Relaxed structures: HfRh3Ge2

One point defect at a time was put into HfRh3Ge2: Rh vacancy (14-fold site); Hf-on-Rh antisite (14-fold site); Rh interstitial. The perfect cell has 36 atoms. Its lattice was held, and the atoms relaxed.

HfRh3Ge2 (P63/mmc), relaxed in PBEsol:
{"group": "P6_3/mmc", "cell": {"a": 4.23, "c": 11.556}, "sites": [["Ge", "4f", "1/3", "2/3", 0.0945], ["Hf", "2b", 0, 0, 0.25], ["Rh", "2a", 0, 0, 0], ["Rh", "4f", "1/3", "2/3", 0.6267]]}

HfRh3Ge2 (P63/mmc), relaxed in r2SCAN+D3(BJ):
{"group": "P6_3/mmc", "cell": {"a": 4.227, "c": 11.583}, "sites": [["Ge", "4f", "1/3", "2/3", 0.5938], ["Hf", "2b", 0, 0, 0.25], ["Rh", "2a", 0, 0, 0], ["Rh", "4f", "1/3", "2/3", 0.1265]]}

A neutral Rh vacancy (14-fold site) in HfRh3Ge2 (P63/mmc), 36-atom cell, relaxed in r2SCAN:
{"group": "P-31m", "cell": {"a": 7.351, "c": 11.648}, "sites": [["Ge", "6k", 0, 0.3229, 0.9087], ["Ge", "6k", 0, 0.3339, 0.5936], ["Hf", "2e", 0, 0, 0.2459], ["Hf", "4h", "1/3", "2/3", 0.2467], ["Rh", "1b", 0, 0, 0.5], ["Rh", "2c", "1/3", "2/3", 0], ["Rh", "2d", "1/3", "2/3", 0.5], ["Rh", "6k", 0, 0.3326, 0.3742], ["Rh", "6k", 0, 0.3403, 0.1266]]}

A neutral Rh vacancy (14-fold site) in HfRh3Ge2 (P63/mmc), 36-atom cell, relaxed in PBEsol:
{"group": "P-31m", "cell": {"a": 7.326, "c": 11.556}, "sites": [["Ge", "6k", 0, 0.3227, 0.9076], ["Ge", "6k", 0, 0.3342, 0.5948], ["Hf", "2e", 0, 0, 0.2466], ["Hf", "4h", "1/3", "2/3", 0.2469], ["Rh", "1b", 0, 0, 0.5], ["Rh", "2c", "1/3", "2/3", 0], ["Rh", "2d", "1/3", "2/3", 0.5], ["Rh", "6k", 0, 0.3324, 0.3739], ["Rh", "6k", 0, 0.3408, 0.127]]}

A neutral Rh vacancy (14-fold site) in HfRh3Ge2 (P63/mmc), 36-atom cell, relaxed in r2SCAN+D3(BJ):
{"group": "P-31m", "cell": {"a": 7.322, "c": 11.583}, "sites": [["Ge", "6k", 0, 0.3227, 0.9084], ["Ge", "6k", 0, 0.3339, 0.5942], ["Hf", "2e", 0, 0, 0.2457], ["Hf", "4h", "1/3", "2/3", 0.2468], ["Rh", "1b", 0, 0, 0.5], ["Rh", "2c", "1/3", "2/3", 0], ["Rh", "2d", "1/3", "2/3", 0.5], ["Rh", "6k", 0, 0.3326, 0.3741], ["Rh", "6k", 0, 0.3402, 0.1267]]}

A neutral Hf-on-Rh antisite (14-fold site) in HfRh3Ge2 (P63/mmc), 36-atom cell, relaxed in r2SCAN:
{"group": "P-31m", "cell": {"a": 7.351, "c": 11.648}, "sites": [["Ge", "6k", 0, 0.3342, 0.5934], ["Ge", "6k", 0, 0.3423, 0.9009], ["Hf", "1a", 0, 0, 0], ["Hf", "2e", 0, 0, 0.2593], ["Hf", "4h", "1/3", "2/3", 0.2512], ["Rh", "1b", 0, 0, 0.5], ["Rh", "2c", "1/3", "2/3", 0], ["Rh", "2d", "1/3", "2/3", 0.5], ["Rh", "6k", 0, 0.33, 0.1268], ["Rh", "6k", 0, 0.3337, 0.3746]]}

A neutral Hf-on-Rh antisite (14-fold site) in HfRh3Ge2 (P63/mmc), 36-atom cell, relaxed in PBEsol:
{"group": "P-31m", "cell": {"a": 7.326, "c": 11.556}, "sites": [["Ge", "6k", 0, 0.334, 0.5949], ["Ge", "6k", 0, 0.3417, 0.8999], ["Hf", "1a", 0, 0, 0], ["Hf", "2e", 0, 0, 0.2581], ["Hf", "4h", "1/3", "2/3", 0.2509], ["Rh", "1b", 0, 0, 0.5], ["Rh", "2c", "1/3", "2/3", 0], ["Rh", "2d", "1/3", "2/3", 0.5], ["Rh", "6k", 0, 0.3306, 0.1272], ["Rh", "6k", 0, 0.3339, 0.3743]]}

A neutral Hf-on-Rh antisite (14-fold site) in HfRh3Ge2 (P63/mmc), 36-atom cell, relaxed in r2SCAN+D3(BJ):
{"group": "P-31m", "cell": {"a": 7.322, "c": 11.583}, "sites": [["Ge", "6k", 0, 0.3342, 0.594], ["Ge", "6k", 0, 0.3421, 0.9004], ["Hf", "1a", 0, 0, 0], ["Hf", "2e", 0, 0, 0.2589], ["Hf", "4h", "1/3", "2/3", 0.2511], ["Rh", "1b", 0, 0, 0.5], ["Rh", "2c", "1/3", "2/3", 0], ["Rh", "2d", "1/3", "2/3", 0.5], ["Rh", "6k", 0, 0.3301, 0.1269], ["Rh", "6k", 0, 0.3338, 0.3745]]}

A neutral Rh interstitial in HfRh3Ge2 (P63/mmc), 36-atom cell, relaxed in r2SCAN:
{"group": "P-62m", "cell": {"a": 7.351, "c": 11.648}, "sites": [["Ge", "2e", 0, 0, 0.1918], ["Ge", "4h", "1/3", "2/3", 0.1578], ["Ge", "6i", 0, 0.6671, 0.3465], ["Hf", "3f", 0, 0.3551, 0], ["Hf", "3g", 0, 0.3394, 0.5], ["Rh", "1a", 0, 0, 0], ["Rh", "2e", 0, 0, 0.3862], ["Rh", "4h", "1/3", "2/3", 0.3777], ["Rh", "6i", 0, 0.3372, 0.2541], ["Rh", "6i", 0, 0.6684, 0.1282]]}

A neutral Rh interstitial in HfRh3Ge2 (P63/mmc), 36-atom cell, relaxed in PBEsol:
{"group": "P-62m", "cell": {"a": 7.326, "c": 11.556}, "sites": [["Ge", "2e", 0, 0, 0.3076], ["Ge", "4h", "1/3", "2/3", 0.3432], ["Ge", "6i", 0, 0.3329, 0.1524], ["Hf", "3f", 0, 0.6603, 0], ["Hf", "3g", 0, 0.6448, 0.5], ["Rh", "1b", 0, 0, 0.5], ["Rh", "2e", 0, 0, 0.113], ["Rh", "4h", "1/3", "2/3", 0.1221], ["Rh", "6i", 0, 0.3304, 0.3727], ["Rh", "6i", 0, 0.6621, 0.2462]]}

A neutral Rh interstitial in HfRh3Ge2 (P63/mmc), 36-atom cell, relaxed in r2SCAN+D3(BJ):
{"group": "P-62m", "cell": {"a": 7.322, "c": 11.583}, "sites": [["Ge", "2e", 0, 0, 0.192], ["Ge", "4h", "1/3", "2/3", 0.1573], ["Ge", "6i", 0, 0.6672, 0.3469], ["Hf", "3f", 0, 0.3553, 0], ["Hf", "3g", 0, 0.3396, 0.5], ["Rh", "1a", 0, 0, 0], ["Rh", "2e", 0, 0, 0.3865], ["Rh", "4h", "1/3", "2/3", 0.3777], ["Rh", "6i", 0, 0.3374, 0.254], ["Rh", "6i", 0, 0.6687, 0.128]]}
